Relaxed structures: HfZr2TiO8

A uniaxial stress strained HfZr2TiO8 along [001]. Positive strain is tensile. The atoms and the rest of the lattice relaxed, so that the only stress is the imposed one.

HfZr2TiO8 (P-42m), -1.5% uniaxial strain along [001], relaxed in PBEsol (VASP):
{"group": "P-42m", "cell": {"a": 5.068, "c": 4.958}, "sites": [["Hf", "1b", 0.5, 0.5, 0.5], ["O", "4n", 0.2113, 0.2113, 0.2829], ["O", "4n", 0.2939, 0.2939, 0.787], ["Ti", "1c", 0, 0, 0.5], ["Zr", "2e", 0, 0.5, 0]]}

HfZr2TiO8 (P-42m), -0.75% uniaxial strain along [001], relaxed in PBEsol (VASP):
{"group": "P-42m", "cell": {"a": 5.057, "c": 4.996}, "sites": [["Hf", "1b", 0.5, 0.5, 0.5], ["O", "4n", 0.2122, 0.2122, 0.2851], ["O", "4n", 0.2936, 0.2936, 0.7884], ["Ti", "1c", 0, 0, 0.5], ["Zr", "2e", 0, 0.5, 0]]}

HfZr2TiO8 (P-42m), +0.75% uniaxial strain along [001], relaxed in PBEsol (VASP):
{"group": "P-42m", "cell": {"a": 5.036, "c": 5.072}, "sites": [["Hf", "1b", 0.5, 0.5, 0.5], ["O", "4n", 0.2145, 0.2145, 0.2906], ["O", "4n", 0.2927, 0.2927, 0.7917], ["Ti", "1c", 0, 0, 0.5], ["Zr", "2e", 0, 0.5, 0]]}

HfZr2TiO8 (P-42m), +1.5% uniaxial strain along [001], relaxed in PBEsol (VASP):
{"group": "P-42m", "cell": {"a": 5.026, "c": 5.109}, "sites": [["Hf", "1b", 0.5, 0.5, 0.5], ["O", "4n", 0.2159, 0.2159, 0.2938], ["O", "4n", 0.292, 0.292, 0.7937], ["Ti", "1c", 0, 0, 0.5], ["Zr", "2e", 0, 0.5, 0]]}

HfZr2TiO8 (P-42m), +1.5% uniaxial strain along [001], other dimensions held, relaxed in PBEsol (VASP):
{"group": "P-42m", "cell": {"a": 5.047, "c": 5.109}, "sites": [["Hf", "1b", 0.5, 0.5, 0.5], ["O", "4n", 0.215, 0.215, 0.293], ["O", "4n", 0.293, 0.293, 0.7936], ["Ti", "1c", 0, 0, 0.5], ["Zr", "2e", 0, 0.5, 0]]}
